Relaxed structures from a DFT study of Si on Hf's site in HfO2 (P42/nmc)

They can include metastable forms and reference structures, such as a clean host or a free molecule. Learned potentials proposed many of the starting structures, and made any amorphous part.

A periodic cell (47 Hf, 96 O and 1 Si atoms, charge +2), relaxed in r2SCAN:
144
Lattice="0 -7.1528 10.4038 7.1528 -10.7293 0 7.1528 10.7293 0" pbc="T T T"
O 8.085 -6.128 0.204
O 4.469 4.577 0.214
O 4.605 -6.31 0.324
O 4.469 -2.698 0.302
O 8.039 -2.587 0.277
O 11.782 -2.594 0.334
O 8.006 0.92 0.27
O 11.742 0.925 0.277
O 8.006 4.403 0.287
O 8.087 8.012 0.254
O 1.071 0.92 0.402
O 4.35 0.91 0.381
Hf 8.026 -7.909 1.15
Hf 11.617 -4.384 1.241
Hf 4.529 2.809 1.157
Hf 4.553 -4.49 1.319
Hf 8.108 -4.364 1.25
Hf 0.958 -0.909 1.273
Hf 4.422 -0.893 1.302
Hf 8.022 -0.822 1.349
Hf 11.701 -0.819 1.349
Hf 7.967 6.22 1.262
Hf 8.04 2.654 1.366
Hf 11.665 2.654 1.367
O 9.853 -8.153 2.156
O 6.366 -8.21 2.293
O 2.658 -4.561 2.303
O 6.378 -4.584 2.289
O 9.867 -4.479 2.328
O 2.687 -1.329 2.27
O 9.866 -0.84 2.279
O 6.194 2.505 2.295
O 9.854 2.634 2.344
O 6.185 6.073 2.283
O 6.183 -0.854 2.355
O 13.528 -0.782 2.375
O 8.122 -6.391 2.84
O 0.751 -2.893 2.8
O 8.097 -2.639 2.84
O 4.436 4.312 2.843
O 4.523 -6.331 2.913
O 4.566 -2.962 2.914
O 11.661 -2.633 2.888
O 8.039 0.863 2.899
O 11.676 0.888 2.921
O 8.029 4.352 2.909
O 8.43 -9.999 3.121
O 4.16 0.723 3.103
Si 2.722 1.464 3.393
Hf 2.606 -2.913 3.642
Hf 2.69 -6.302 3.922
Hf 6.336 -6.258 3.871
Hf 9.849 -6.195 3.924
Hf 6.341 -2.693 3.878
Hf 13.393 -2.669 3.937
Hf 9.863 -2.647 3.916
Hf 9.854 0.916 3.862
Hf 6.21 4.484 3.865
Hf 6.418 -9.861 3.95
Hf 6.178 0.876 3.961
O 9.924 -8.235 4.672
O 6.4 -8.024 4.892
O 2.839 -4.506 4.923
O 6.448 -4.5 4.887
O 13.452 -4.467 4.906
O 9.889 -4.434 4.903
O 6.447 -0.923 4.898
O 9.887 -0.849 4.914
O 6.27 2.736 4.904
O 9.904 2.667 4.942
O 6.235 -11.674 4.975
O 3.687 -1.838 5.139
O 11.564 -6.263 5.447
O 1.03 -2.595 5.378
O 4.579 -9.822 5.492
O 4.569 -6.296 5.511
O 8.251 -6.306 5.487
O 4.807 -2.724 5.523
O 8.167 -2.678 5.48
O 11.615 -2.685 5.505
O 8.055 0.953 5.483
O 8.15 4.509 5.511
O 7.873 -9.904 5.596
O 4.777 0.869 5.621
Hf 8.069 -0.85 6.434
Hf 4.432 -8.08 6.511
Hf 7.971 -8.092 6.498
Hf 11.672 -8.05 6.462
Hf 8.047 -4.468 6.482
Hf 11.595 -4.472 6.52
Hf 0.887 -4.413 6.471
Hf 11.572 -0.872 6.48
Hf 8.063 2.72 6.536
Hf 7.882 -11.636 6.596
Hf 4.417 -4.603 6.574
Hf 4.559 -0.788 6.72
O 9.774 -11.51 7.413
O 9.843 -8.194 7.383
O 2.696 -7.957 7.534
O 6.207 -7.994 7.545
O 6.256 -4.479 7.486
O 9.829 -4.548 7.526
O 13.412 -4.505 7.474
O 2.647 -4.372 7.498
O 9.821 -0.917 7.531
O 6.256 2.691 7.542
O 6.141 -11.666 7.595
O 6.39 -0.918 7.586
O 7.995 -13.359 8.034
O 4.426 -9.808 8.083
O 7.944 -9.832 8.127
O 8.047 -6.318 8.085
O 11.608 -6.296 8.065
O 0.894 -6.25 8.135
O 4.437 -6.14 8.135
O 8.065 -2.802 8.089
O 11.588 -2.786 8.114
O 4.464 -2.581 8.074
O 8.084 0.96 8.073
O 4.508 0.805 8.176
Hf 9.77 -9.744 9.03
Hf 2.656 -2.602 9.043
Hf 6.206 -13.362 9.12
Hf 2.665 -9.888 9.139
Hf 6.268 -6.251 9.083
Hf 9.827 -6.208 9.088
Hf 13.387 -6.244 9.069
Hf 6.279 -2.655 9.074
Hf 9.809 -2.725 9.109
Hf 6.324 0.947 9.148
Hf 6.172 -9.778 9.152
Hf 2.65 -6.256 9.178
O 2.684 -4.363 10.049
O 6.435 -15.186 10.072
O 6.235 -11.573 10.142
O 9.866 -11.512 10.084
O 2.688 -8.074 10.123
O 9.887 -7.996 10.064
O 13.563 -7.993 10.145
O 6.143 -4.458 10.09
O 9.864 -0.961 10.13
O 6.328 -0.88 10.125
O 6.173 -7.998 10.156
O 9.878 -4.486 10.167

A periodic cell (47 Hf, 96 O and 1 Si atoms, charge +4), relaxed in r2SCAN:
144
Lattice="0 -7.1528 10.4038 7.1528 -10.7293 0 7.1528 10.7293 0" pbc="T T T"
O 8.061 -6.255 0.191
O 4.486 -2.707 0.248
O 11.619 -2.659 0.222
O 4.524 4.476 0.208
O 4.534 -6.283 0.28
O 8.146 -2.675 0.322
O 0.899 0.86 0.286
O 4.54 0.854 0.325
O 8.024 0.914 0.289
O 11.721 0.88 0.271
O 8.086 4.437 0.293
O 8.055 7.985 0.254
O 2.713 2.685 1.075
Hf 7.828 -8.048 1.222
Hf 8.103 -4.482 1.245
Hf 11.621 -4.463 1.199
Hf 0.974 -0.956 1.249
Hf 4.539 -4.493 1.328
Hf 4.452 -0.948 1.308
Hf 8.049 -0.857 1.348
Hf 11.735 -0.859 1.343
Hf 4.749 2.704 1.266
Hf 8.145 2.684 1.302
Hf 11.623 2.66 1.272
Hf 8.012 6.197 1.368
O 6.385 -4.693 2.288
O 2.719 -4.469 2.349
O 9.873 -4.523 2.347
O 2.688 -1.277 2.267
O 9.887 -0.979 2.3
O 6.151 5.979 2.32
O 6.221 -8.233 2.382
O 13.587 -0.756 2.371
O 6.197 -0.748 2.353
O 6.397 2.563 2.411
O 9.89 2.624 2.35
O 8.165 -6.574 2.843
O 0.799 -2.888 2.842
O 4.591 -2.834 2.848
O 11.72 -2.662 2.819
O 4.509 -6.304 2.875
O 8.003 -2.624 2.907
O 8.123 0.774 2.909
O 11.656 0.753 2.904
O 4.343 4.117 2.873
O 8.067 4.431 2.905
O 8.479 -9.686 3.037
O 4.173 1.014 3.019
Hf 2.683 -2.789 3.801
Hf 9.891 -2.595 3.818
Hf 6.386 -9.828 3.943
Hf 2.731 -6.325 3.888
Hf 6.323 -6.261 3.859
Hf 13.428 -2.664 3.928
Hf 6.311 0.889 3.864
Hf 9.92 0.874 3.895
Si 2.76 0.97 3.944
Hf 6.226 4.448 3.906
Hf 9.817 -6.14 3.972
Hf 6.277 -2.65 3.98
O 9.96 -8.306 4.822
O 6.226 -7.99 4.941
O 2.457 -4.608 4.911
O 6.299 -4.517 4.91
O 13.447 -4.418 4.936
O 9.571 -4.318 4.872
O 5.851 -0.821 4.909
O 2.865 -0.444 4.852
O 5.836 2.597 4.925
O 9.742 2.638 4.949
O 6.22 -11.666 4.955
O 9.754 -0.878 4.957
O 11.463 -6.053 5.412
O 4.249 -2.83 5.394
O 11.543 -2.664 5.44
O 1.069 -2.58 5.407
O 4.48 -9.828 5.46
O 4.391 -6.265 5.473
O 8.179 -6.303 5.472
O 7.792 0.896 5.489
O 7.743 4.364 5.513
O 7.764 -9.824 5.58
O 7.755 -2.56 5.568
Hf 0.88 -4.473 6.43
Hf 7.99 -11.598 6.509
Hf 4.486 -8.052 6.486
Hf 7.993 -8.06 6.522
Hf 11.608 -7.752 6.523
Hf 8.014 -4.43 6.479
Hf 4.433 -1.136 6.49
Hf 11.613 -0.874 6.486
Hf 4.436 -4.551 6.555
Hf 11.637 -4.344 6.582
Hf 8.043 -0.847 6.587
Hf 8.032 2.661 6.555
O 4.423 0.919 6.723
O 9.788 -11.702 7.505
O 6.219 -11.617 7.546
O 2.687 -7.975 7.517
O 9.795 -7.976 7.533
O 9.813 -4.451 7.517
O 13.408 -4.467 7.543
O 6.219 -4.397 7.526
O 6.238 -8.023 7.564
O 2.65 -4.455 7.559
O 6.232 -0.889 7.569
O 9.843 -0.872 7.562
O 6.227 2.718 7.584
O 7.989 -13.402 8.004
O 4.452 -2.65 8.014
O 4.453 -9.806 8.053
O 8.028 -9.822 8.114
O 0.891 -6.275 8.079
O 4.477 -6.232 8.094
O 7.99 -6.192 8.082
O 11.613 -6.233 8.051
O 8.059 -2.659 8.113
O 11.613 -2.69 8.072
O 8.09 0.915 8.079
O 4.442 0.898 8.196
Hf 2.668 -6.395 9.036
Hf 2.613 -2.563 8.981
Hf 6.253 -13.384 9.1
Hf 2.727 -9.929 9.145
Hf 6.21 -9.83 9.091
Hf 13.419 -6.309 9.113
Hf 9.769 -6.246 9.057
Hf 6.239 -2.673 9.079
Hf 9.825 -2.701 9.125
Hf 9.714 -9.737 9.207
Hf 6.246 -6.299 9.161
Hf 6.369 0.874 9.159
O 2.713 -4.478 10.005
O 6.3 -15.198 10.148
O 6.296 -11.594 10.131
O 9.843 -11.602 10.114
O 2.69 -8.089 10.121
O 9.805 -7.97 10.148
O 6.312 -8.091 10.161
O 13.458 -8.085 10.169
O 6.261 -4.462 10.161
O 9.881 -4.494 10.154
O 6.29 -0.894 10.163
O 9.879 -0.941 10.168

A periodic cell (47 Hf, 96 O and 1 Si atoms, charge -2), relaxed in r2SCAN:
144
Lattice="0 -7.1528 10.4038 7.1528 -10.7293 0 7.1528 10.7293 0" pbc="T T T"
O 4.113 0.933 0.174
O 4.626 -6.215 0.326
O 8.012 -6.119 0.279
O 11.78 -2.731 0.336
O 4.488 -2.632 0.32
O 8.079 -2.499 0.285
O 8.305 0.892 0.255
O 11.803 0.896 0.339
O 8.073 4.318 0.302
O 4.456 4.422 0.302
O 8.03 7.949 0.312
O 0.884 0.897 0.356
Hf 8.056 -7.926 1.211
Hf 4.447 -0.744 1.231
Hf 11.581 -4.531 1.322
Hf 4.468 -4.412 1.338
Hf 8.003 -4.307 1.251
Hf 0.938 -0.944 1.268
Hf 11.587 -0.9 1.317
Hf 4.457 2.586 1.254
Hf 11.609 2.69 1.32
Hf 8.016 6.134 1.305
Hf 7.803 -0.745 1.425
Hf 7.84 2.541 1.416
O 9.857 -7.732 2.153
O 2.659 -4.713 2.246
O 2.741 -1.303 2.176
O 9.739 -0.779 2.204
O 9.763 2.55 2.231
O 6.328 -8.247 2.299
O 6.282 -4.521 2.306
O 9.766 -4.337 2.251
O 13.479 -0.857 2.33
O 6.239 6.267 2.306
O 6.019 -1.114 2.495
O 6.058 2.858 2.49
O 4.483 -6.422 2.892
O 7.99 -6.319 2.9
O 0.884 -2.801 2.919
O 7.978 -2.633 2.899
O 11.584 -2.602 2.889
O 11.623 0.823 2.934
O 4.003 0.871 2.947
O 7.984 4.402 2.907
O 8.331 -9.97 2.999
O 11.558 -5.993 3.004
O 4.428 -3.073 3.049
O 7.905 0.884 2.959
Hf 5.994 0.871 3.747
Hf 13.38 -2.728 3.831
Hf 6.303 -9.888 3.88
Hf 9.768 -6.441 3.876
Hf 6.229 -6.28 3.904
Hf 2.66 -6.215 3.876
Hf 9.782 -2.789 3.888
Hf 2.653 -2.575 3.914
Si 2.58 0.84 3.885
Hf 9.815 0.867 3.889
Hf 6.208 4.44 3.94
Hf 6.216 -2.69 3.962
O 9.69 -8.426 4.698
O 2.642 -0.595 4.746
O 9.908 2.701 4.843
O 6.134 -11.741 4.9
O 6.157 -8.052 4.889
O 9.718 -4.579 4.851
O 13.417 -4.465 4.941
O 2.671 -4.443 4.87
O 9.851 -0.966 4.85
O 6.292 -4.519 4.959
O 6.357 -0.867 4.955
O 6.338 2.643 4.964
O 4.431 -9.883 5.51
O 8.119 -6.392 5.489
O 11.557 -6.391 5.499
O 4.447 -6.22 5.487
O 11.499 -2.809 5.483
O 8.077 -2.724 5.507
O 1.015 -2.615 5.494
O 4.438 -2.595 5.516
O 4.668 0.887 5.518
O 8.076 4.483 5.482
O 7.679 -9.896 5.581
O 8.305 0.893 5.559
Hf 4.445 -8.067 6.433
Hf 11.607 -0.995 6.417
Hf 8.028 -8.15 6.505
Hf 11.67 -4.56 6.508
Hf 0.898 -4.456 6.476
Hf 4.474 -4.457 6.496
Hf 8.109 -4.538 6.457
Hf 8.092 -0.888 6.463
Hf 8.062 2.675 6.461
Hf 7.998 -11.629 6.564
Hf 11.77 -8.125 6.573
Hf 4.586 -0.839 6.553
O 9.868 -11.594 7.427
O 9.878 -8.175 7.381
O 6.192 -11.595 7.527
O 6.248 -8.007 7.527
O 2.672 -7.923 7.46
O 9.878 -4.581 7.476
O 6.302 -4.513 7.522
O 2.68 -4.432 7.459
O 13.424 -4.375 7.488
O 9.866 -0.929 7.504
O 6.339 -0.993 7.552
O 6.346 2.615 7.58
O 8.043 -13.311 8.086
O 8.04 -9.826 8.119
O 4.438 -9.709 8.115
O 8.1 -6.318 8.091
O 11.721 -6.301 8.088
O 0.839 -6.176 8.071
O 4.482 -6.183 8.066
O 8.111 -2.797 8.106
O 4.506 -2.719 8.117
O 11.627 -2.69 8.082
O 4.553 0.827 8.11
O 8.08 0.831 8.109
Hf 2.645 -6.248 9.028
Hf 6.289 -6.243 9.003
Hf 6.247 -13.347 9.128
Hf 2.68 -9.873 9.119
Hf 6.213 -9.755 9.105
Hf 9.873 -9.794 9.065
Hf 9.909 -6.228 9.11
Hf 6.32 -2.742 9.098
Hf 9.877 -2.693 9.106
Hf 2.687 -2.64 9.073
Hf 13.455 -6.264 9.209
Hf 6.325 0.848 9.198
O 2.541 -8.07 10.03
O 10.191 -8.048 9.977
O 10.158 -4.46 10.037
O 2.478 -4.411 9.994
O 6.367 -15.148 10.086
O 9.877 -11.573 10.071
O 6.297 -11.506 10.101
O 13.527 -8.082 10.138
O 6.331 -1.002 10.123
O 9.871 -0.925 10.114
O 6.201 -7.948 10.167
O 6.234 -4.549 10.168

A periodic cell (47 Hf, 96 O and 1 Si atoms, charge -1, atomic moments summing to 0.7 μB), relaxed in r2SCAN:
144
Lattice="0 -7.1528 10.4038 7.1528 -10.7293 0 7.1528 10.7293 0" pbc="T T T"
O 8.13 -6.173 0.24
O 4.499 -6.356 0.326
O 7.971 -2.658 0.271
O 11.746 -2.549 0.318
O 4.453 0.943 0.331
O 7.951 0.891 0.281
O 11.63 0.936 0.293
O 7.982 4.485 0.294
O 4.563 4.581 0.283
O 8.1 8.053 0.298
O 4.527 -2.72 0.367
O 1.177 0.923 0.433
Hf 8.232 -7.93 1.221
Hf 4.591 -4.514 1.331
Hf 8.212 -4.413 1.282
Hf 11.782 -4.366 1.25
Hf 1.111 -0.907 1.302
Hf 4.548 -0.863 1.269
Hf 8.158 -0.859 1.317
Hf 8.109 2.668 1.308
Hf 4.581 2.808 1.25
Hf 8.136 6.26 1.309
Hf 11.845 -0.803 1.381
Hf 11.838 2.647 1.421
O 9.956 -7.811 2.207
O 10 -4.33 2.224
O 2.829 -1.301 2.229
O 9.98 -0.796 2.227
O 9.941 2.606 2.241
O 2.753 -4.702 2.264
O 6.412 -4.487 2.293
O 6.282 -0.91 2.319
O 13.665 -0.705 2.337
O 6.273 2.425 2.28
O 6.345 6.285 2.332
O 6.538 -8.212 2.366
O 8.196 -2.641 2.821
O 4.645 -6.386 2.922
O 8.176 -6.207 2.858
O 0.973 -2.76 2.918
O 11.802 -2.526 2.9
O 8.125 0.799 2.905
O 8.064 4.336 2.885
O 4.644 4.426 2.878
O 4.568 -2.957 3
O 4.287 0.737 3.016
O 11.8 0.911 2.958
O 8.567 -9.941 3.085
Hf 6.427 -2.783 3.802
Hf 6.582 -9.844 3.886
Hf 9.984 -6.48 3.888
Hf 2.761 -6.262 3.877
Hf 6.433 -6.288 3.943
Hf 9.998 -2.777 3.881
Hf 13.546 -2.7 3.949
Hf 2.794 -2.594 3.948
Si 2.873 0.812 3.904
Hf 6.301 0.816 3.932
Hf 9.945 0.849 3.867
Hf 6.359 4.465 3.96
O 10.116 -8.46 4.731
O 10.152 -4.58 4.734
O 2.64 -4.469 4.845
O 2.857 -0.598 4.805
O 6.44 2.662 4.842
O 6.254 -11.621 4.913
O 6.187 -8.052 4.941
O 6.236 -4.511 4.928
O 6.366 -1.083 4.869
O 9.829 -0.963 4.865
O 9.724 2.643 4.854
O 13.451 -4.461 4.95
O 8.363 -6.385 5.374
O 8.145 -2.892 5.41
O 4.288 -9.844 5.548
O 11.635 -6.405 5.492
O 4.269 -6.274 5.481
O 11.592 -2.698 5.519
O 0.954 -2.6 5.498
O 7.984 0.778 5.507
O 7.822 -9.797 5.588
O 4.259 -2.647 5.559
O 4.931 0.836 5.64
O 8.03 4.49 5.559
Hf 11.471 -4.539 6.45
Hf 7.952 -1.086 6.386
Hf 7.97 2.59 6.439
Hf 11.537 -8.164 6.519
Hf 4.33 -8.045 6.48
Hf 7.819 -4.644 6.518
Hf 0.803 -4.45 6.528
Hf 4.336 -4.496 6.469
Hf 11.447 -0.896 6.498
Hf 7.826 -11.577 6.555
Hf 7.761 -7.992 6.557
Hf 4.404 -0.892 6.563
O 9.696 -11.563 7.444
O 9.683 -8.122 7.404
O 9.696 -4.623 7.401
O 6.07 -11.71 7.525
O 2.593 -7.979 7.497
O 13.28 -4.494 7.519
O 2.607 -4.346 7.484
O 6.084 -4.332 7.532
O 6.25 -0.921 7.503
O 9.681 -0.921 7.506
O 6.191 2.755 7.514
O 6.035 -8.127 7.604
O 7.967 -2.749 8.032
O 7.901 -13.399 8.081
O 4.326 -9.927 8.131
O 7.855 -9.888 8.114
O 7.868 -6.297 8.063
O 11.489 -6.304 8.093
O 4.371 -6.176 8.086
O 11.449 -2.788 8.106
O 4.374 -2.496 8.129
O 4.379 0.918 8.125
O 7.964 1.034 8.107
O 0.826 -6.111 8.181
Hf 9.653 -9.779 9.026
Hf 13.276 -6.218 9.038
Hf 2.551 -2.598 9.032
Hf 6.081 -13.443 9.085
Hf 2.549 -9.853 9.097
Hf 2.596 -6.229 9.133
Hf 9.686 -6.235 9.05
Hf 9.679 -2.681 9.095
Hf 6.167 -2.615 9.074
Hf 6.185 0.999 9.109
Hf 6.079 -9.842 9.164
Hf 6.097 -6.235 9.154
O 9.679 -8.023 10.033
O 9.626 -4.481 10.028
O 2.722 -4.373 10.041
O 6.155 -11.678 10.098
O 9.84 -11.529 10.057
O 2.74 -8.059 10.079
O 6.13 -8.028 10.121
O 13.498 -7.944 10.132
O 6.187 -4.427 10.087
O 9.806 -0.914 10.103
O 6.267 -0.801 10.086
O 6.342 -15.214 10.157

A periodic cell (48 Hf and 96 O atoms), relaxed in r2SCAN:
144
Lattice="0 -7.1528 10.4038 7.1528 -10.7293 0 7.1528 10.7293 0" pbc="T T T"
O 4.467 -6.251 0.288
O 8.046 -6.247 0.289
O 4.47 -2.674 0.287
O 8.045 -2.671 0.289
O 11.623 -2.667 0.289
O 0.893 0.908 0.288
O 4.474 0.906 0.287
O 8.043 0.905 0.286
O 11.616 0.906 0.287
O 4.47 4.489 0.284
O 8.04 4.484 0.285
O 8.053 8.063 0.29
Hf 8.07 -8.032 1.302
Hf 4.493 -4.459 1.296
Hf 8.07 -4.454 1.297
Hf 11.645 -4.453 1.298
Hf 0.916 -0.88 1.3
Hf 4.497 -0.879 1.293
Hf 8.071 -0.879 1.294
Hf 11.645 -0.878 1.297
Hf 4.495 2.7 1.291
Hf 8.069 2.696 1.292
Hf 11.643 2.694 1.299
Hf 8.067 6.273 1.291
O 9.857 -8.052 2.303
O 6.275 -8.045 2.305
O 2.697 -4.468 2.301
O 6.277 -4.48 2.303
O 9.854 -4.475 2.304
O 2.702 -0.895 2.304
O 6.28 -0.9 2.308
O 9.852 -0.893 2.301
O 13.427 -0.886 2.305
O 6.277 2.681 2.303
O 9.849 2.684 2.303
O 6.277 6.263 2.305
O 8.064 -9.837 2.889
O 4.484 -6.265 2.888
O 8.066 -6.274 2.888
O 0.908 -2.678 2.887
O 4.49 -2.694 2.885
O 8.065 -2.697 2.89
O 11.639 -2.687 2.889
O 4.49 0.881 2.888
O 8.063 0.887 2.887
O 11.637 0.896 2.889
O 4.489 4.464 2.884
O 8.062 4.465 2.886
Hf 6.281 -9.845 3.897
Hf 2.702 -6.266 3.898
Hf 6.28 -6.266 3.896
Hf 9.858 -6.269 3.896
Hf 2.706 -2.69 3.888
Hf 6.284 -2.691 3.898
Hf 9.858 -2.691 3.9
Hf 13.434 -2.694 3.897
Hf 2.705 0.884 3.895
Hf 6.281 0.883 3.895
Hf 9.856 0.886 3.899
Hf 6.282 4.46 3.893
O 6.241 -11.632 4.904
O 6.252 -8.055 4.905
O 9.825 -8.058 4.903
O 2.662 -4.475 4.903
O 6.255 -4.478 4.904
O 9.821 -4.48 4.902
O 13.393 -4.481 4.904
O 2.665 -0.906 4.906
O 6.252 -0.901 4.911
O 9.829 -0.901 4.903
O 6.243 2.673 4.905
O 9.831 2.676 4.904
O 4.44 -9.84 5.491
O 8.017 -9.844 5.49
O 4.444 -6.261 5.489
O 8.021 -6.267 5.488
O 11.587 -6.267 5.49
O 0.85 -2.691 5.489
O 4.447 -2.69 5.486
O 8.021 -2.686 5.493
O 11.587 -2.692 5.491
O 4.438 0.882 5.488
O 8.022 0.889 5.49
O 8.015 4.462 5.489
Hf 7.991 -11.637 6.496
Hf 4.415 -8.053 6.497
Hf 7.99 -8.056 6.5
Hf 11.566 -8.059 6.495
Hf 0.841 -4.48 6.496
Hf 4.42 -4.478 6.503
Hf 7.996 -4.481 6.493
Hf 11.572 -4.484 6.498
Hf 4.415 -0.907 6.497
Hf 7.991 -0.901 6.504
Hf 11.571 -0.904 6.496
Hf 7.991 2.674 6.499
O 6.209 -11.611 7.508
O 9.784 -11.614 7.507
O 2.633 -8.037 7.506
O 6.208 -8.027 7.506
O 9.786 -8.042 7.504
O 2.63 -4.461 7.503
O 6.214 -4.465 7.503
O 9.787 -4.456 7.505
O 13.363 -4.465 7.506
O 6.205 -0.884 7.508
O 9.79 -0.885 7.506
O 6.207 2.687 7.506
O 7.999 -13.398 8.092
O 4.42 -9.816 8.091
O 7.995 -9.814 8.093
O 0.843 -6.247 8.092
O 4.418 -6.238 8.09
O 8.002 -6.246 8.089
O 11.574 -6.243 8.089
O 4.421 -2.674 8.088
O 7.997 -2.658 8.091
O 11.579 -2.667 8.092
O 4.421 0.91 8.091
O 7.997 0.905 8.094
Hf 6.207 -13.399 9.102
Hf 2.625 -9.822 9.101
Hf 6.199 -9.823 9.098
Hf 9.777 -9.819 9.095
Hf 2.626 -6.245 9.1
Hf 6.203 -6.248 9.094
Hf 9.781 -6.244 9.098
Hf 13.356 -6.243 9.101
Hf 2.629 -2.665 9.1
Hf 6.204 -2.665 9.1
Hf 9.782 -2.67 9.094
Hf 6.201 0.913 9.097
O 6.235 -15.188 10.108
O 6.236 -11.611 10.108
O 9.814 -11.608 10.107
O 2.67 -8.032 10.107
O 6.236 -8.036 10.108
O 9.807 -8.033 10.105
O 13.392 -8.031 10.109
O 2.669 -4.456 10.107
O 6.235 -4.456 10.101
O 9.808 -4.458 10.106
O 6.244 -0.876 10.109
O 9.812 -0.884 10.104

A periodic cell (47 Hf, 96 O and 1 Si atoms, charge +3, atomic moments summing to 0.9 μB), relaxed in r2SCAN:
144
Lattice="0 -7.1528 10.4038 7.1528 -10.7293 0 7.1528 10.7293 0" pbc="T T T"
O 4.464 -2.719 0.241
O 7.984 -2.653 0.234
O 11.686 0.869 0.249
O 4.417 4.523 0.243
O 4.464 -6.279 0.325
O 8.072 -6.22 0.257
O 11.697 -2.648 0.318
O 7.95 0.904 0.296
O 8.078 4.429 0.295
O 8.078 8.017 0.278
O 0.929 0.928 0.374
O 4.445 0.927 0.368
Hf 4.483 -0.931 1.228
Hf 8.083 -7.953 1.303
Hf 4.431 -4.478 1.28
Hf 7.958 -4.443 1.268
Hf 11.639 -4.438 1.292
Hf 0.821 -0.915 1.284
Hf 7.948 -0.879 1.279
Hf 11.569 -0.888 1.314
Hf 11.607 2.655 1.311
Hf 4.361 2.774 1.284
Hf 8.022 6.241 1.291
Hf 7.91 2.646 1.351
O 2.679 -0.973 2.232
O 9.794 -4.461 2.297
O 6.192 -4.436 2.298
O 9.756 -0.869 2.306
O 6.183 -0.797 2.33
O 13.377 -0.832 2.335
O 9.772 2.674 2.289
O 6.263 6.391 2.319
O 6.326 -8.198 2.363
O 9.815 -7.782 2.378
O 2.657 -4.576 2.365
O 6.086 2.565 2.383
O 7.979 -2.657 2.837
O 4.514 4.605 2.812
O 4.499 -6.419 2.942
O 7.967 -6.165 2.864
O 0.92 -2.693 2.897
O 4.434 -2.72 2.851
O 11.6 -2.605 2.926
O 7.962 0.93 2.911
O 11.563 0.896 2.86
O 7.944 4.386 2.878
O 8.264 -10.058 3.016
O 4.162 0.755 3.048
Si 2.651 0.198 3.508
Hf 6.22 -9.882 3.817
Hf 2.618 -6.384 3.839
Hf 9.827 -6.049 3.766
Hf 9.756 -2.597 3.838
Hf 9.739 0.856 3.849
Hf 2.682 -2.904 3.919
Hf 6.198 -2.783 3.887
Hf 13.413 -2.719 3.921
Hf 6.091 0.839 3.934
Hf 6.196 4.384 3.917
Hf 6.254 -6.374 3.96
O 2.699 -0.94 4.731
O 9.627 -9.162 4.798
O 6.717 -11.558 4.877
O 2.844 -4.664 4.937
O 13.378 -4.587 4.928
O 6.403 -4.546 4.908
O 10.049 -4.323 4.869
O 6.252 -0.983 4.909
O 9.939 -0.891 4.938
O 9.943 2.599 4.923
O 6.609 -8.175 4.979
O 6.294 2.669 4.983
O 11.424 -6.424 5.391
O 4.711 -9.902 5.451
O 8.377 -6.278 5.465
O 1.034 -2.844 5.495
O 4.481 -2.773 5.462
O 8.127 -2.685 5.461
O 8.079 0.842 5.473
O 8.135 4.394 5.487
O 4.732 -6.384 5.58
O 11.953 -2.618 5.554
O 4.714 0.87 5.62
O 8.693 -9.587 5.665
Hf 11.652 -4.508 6.429
Hf 8.072 -11.809 6.503
Hf 4.443 -8.173 6.507
Hf 0.912 -4.604 6.548
Hf 4.466 -4.572 6.547
Hf 8.072 -4.442 6.496
Hf 4.55 -0.985 6.47
Hf 8.052 -0.92 6.514
Hf 8.082 2.598 6.502
Hf 11.78 -8.089 6.605
Hf 11.607 -0.908 6.576
Hf 7.954 -7.857 6.715
O 9.89 -11.54 7.42
O 9.889 -7.963 7.432
O 6.291 -11.576 7.502
O 2.701 -8.011 7.517
O 6.3 -4.469 7.523
O 9.875 -4.516 7.479
O 2.676 -4.366 7.531
O 13.437 -4.397 7.526
O 6.284 -0.894 7.544
O 9.818 -0.883 7.545
O 6.155 -7.941 7.617
O 6.366 2.734 7.594
O 8.015 -9.707 8.02
O 11.723 -6.231 8.037
O 8.065 -13.272 8.078
O 4.455 -9.847 8.056
O 8.038 -6.269 8.116
O 0.924 -6.162 8.137
O 8.074 -2.72 8.071
O 4.5 -2.644 8.066
O 11.607 -2.637 8.112
O 8.059 0.899 8.078
O 4.429 -6.086 8.177
O 4.51 1.021 8.163
Hf 9.822 -9.794 9.035
Hf 9.931 -6.255 9.039
Hf 6.258 -13.421 9.078
Hf 2.671 -9.867 9.119
Hf 6.253 -9.853 9.096
Hf 6.282 -2.683 9.085
Hf 2.718 -2.644 9.097
Hf 6.289 0.896 9.15
Hf 2.679 -6.245 9.172
Hf 6.218 -6.22 9.165
Hf 13.454 -6.237 9.166
Hf 9.839 -2.719 9.151
O 6.254 -11.635 10.109
O 9.844 -11.546 10.061
O 2.701 -8.057 10.096
O 6.184 -8.048 10.145
O 9.84 -8.027 10.091
O 9.912 -4.523 10.101
O 6.287 -0.917 10.144
O 9.839 -0.916 10.147
O 6.291 -15.166 10.152
O 13.525 -8.04 10.152
O 2.677 -4.432 10.159
O 6.22 -4.42 10.168
